Relaxed structures: In5AlP4As2

In In5AlP4As2, one In atom in 20 (next to 4 As) was replaced by Ga or Sn. All runs used one cell of 48 atoms, in which the atoms and the lattice relaxed.

In5AlP4As2 (P-4m2), relaxed in r2SCAN:
{"group": "P-4m2", "cell": {"a": 4.17, "c": 17.698}, "sites": [["Al", "1c", 0.5, 0.5, 0.5], ["As", "2g", 0, 0.5, 0.9107], ["In", "1a", 0, 0, 0], ["In", "2e", 0, 0, 0.3458], ["In", "2f", 0.5, 0.5, 0.1785], ["P", "2g", 0, 0.5, 0.2622], ["P", "2g", 0, 0.5, 0.5697]]}

In5AlP4As2 (P-4m2), relaxed in PBEsol:
{"group": "P-4m2", "cell": {"a": 4.157, "c": 17.597}, "sites": [["Al", "1c", 0.5, 0.5, 0.5], ["As", "2g", 0, 0.5, 0.9106], ["In", "1a", 0, 0, 0], ["In", "2e", 0, 0, 0.346], ["In", "2f", 0.5, 0.5, 0.1789], ["P", "2g", 0, 0.5, 0.2624], ["P", "2g", 0, 0.5, 0.5698]]}

Ga substituting for In (next to 4 As) in In5AlP4As2 (P-4m2), 1 in 20, relaxed in r2SCAN:
{"group": "I-4m2", "cell": {"a": 8.315, "c": 35.271}, "sites": [["Al", "8h", 0.25, 0.25, 0.25], ["As", "8i", 0, 0.2384, 0.9582], ["As", "8i", 0, 0.2498, 0.4554], ["Ga", "2a", 0, 0, 0], ["In", "2b", 0, 0, 0.5], ["In", "4e", 0, 0, 0.1728], ["In", "4e", 0, 0, 0.3285], ["In", "4f", 0, 0.5, 0.0001], ["In", "4f", 0, 0.5, 0.1725], ["In", "4f", 0, 0.5, 0.6726], ["In", "16j", 0.2469, 0.2478, 0.9118], ["P", "8i", 0, 0.2491, 0.2853], ["P", "8i", 0, 0.2494, 0.1308], ["P", "8i", 0, 0.2502, 0.785], ["P", "8i", 0, 0.2526, 0.6297]]}

Ga substituting for In (next to 4 As) in In5AlP4As2 (P-4m2), 1 in 20, relaxed in PBEsol:
{"group": "I-4m2", "cell": {"a": 8.29, "c": 35.076}, "sites": [["Al", "8h", 0.2499, 0.2501, 0.25], ["As", "8i", 0, 0.2386, 0.9581], ["As", "8i", 0, 0.2498, 0.4553], ["Ga", "2a", 0, 0, 0], ["In", "2b", 0, 0, 0.5], ["In", "4e", 0, 0, 0.1729], ["In", "4e", 0, 0, 0.3285], ["In", "4f", 0, 0.5, 0.0001], ["In", "4f", 0, 0.5, 0.1726], ["In", "4f", 0, 0.5, 0.6727], ["In", "16j", 0.2468, 0.2479, 0.9117], ["P", "8i", 0, 0.2491, 0.2854], ["P", "8i", 0, 0.2494, 0.1309], ["P", "8i", 0, 0.2502, 0.785], ["P", "8i", 0, 0.2527, 0.6299]]}

Sn substituting for In (next to 4 As) in In5AlP4As2 (P-4m2), 1 in 20, relaxed in r2SCAN:
{"group": "I-4m2", "cell": {"a": 8.355, "c": 35.51}, "sites": [["Al", "8h", 0.2499, 0.2501, 0.25], ["As", "8i", 0, 0.249, 0.4551], ["As", "8i", 0, 0.2544, 0.9548], ["In", "2b", 0, 0, 0.5], ["In", "4e", 0, 0, 0.1732], ["In", "4e", 0, 0, 0.3263], ["In", "4f", 0, 0.5, 0.0009], ["In", "4f", 0, 0.5, 0.1732], ["In", "4f", 0, 0.5, 0.6732], ["In", "16j", 0.2489, 0.2491, 0.41], ["P", "8i", 0, 0.2492, 0.6318], ["P", "8i", 0, 0.2499, 0.1313], ["P", "8i", 0, 0.25, 0.7847], ["P", "8i", 0, 0.2505, 0.2846], ["Sn", "2a", 0, 0, 0]]}

Sn substituting for In (next to 4 As) in In5AlP4As2 (P-4m2), 1 in 20, relaxed in PBEsol:
{"group": "I-4m2", "cell": {"a": 8.328, "c": 35.296}, "sites": [["Al", "8h", 0.2498, 0.2502, 0.25], ["As", "8i", 0, 0.2486, 0.4549], ["As", "8i", 0, 0.2546, 0.9549], ["In", "2b", 0, 0, 0.5], ["In", "4e", 0, 0, 0.1734], ["In", "4e", 0, 0, 0.3265], ["In", "4f", 0, 0.5, 0.0013], ["In", "4f", 0, 0.5, 0.1732], ["In", "4f", 0, 0.5, 0.6734], ["In", "16j", 0.2489, 0.2496, 0.4099], ["P", "8i", 0, 0.2496, 0.1314], ["P", "8i", 0, 0.2499, 0.7846], ["P", "8i", 0, 0.25, 0.6317], ["P", "8i", 0, 0.2504, 0.2847], ["Sn", "2a", 0, 0, 0]]}
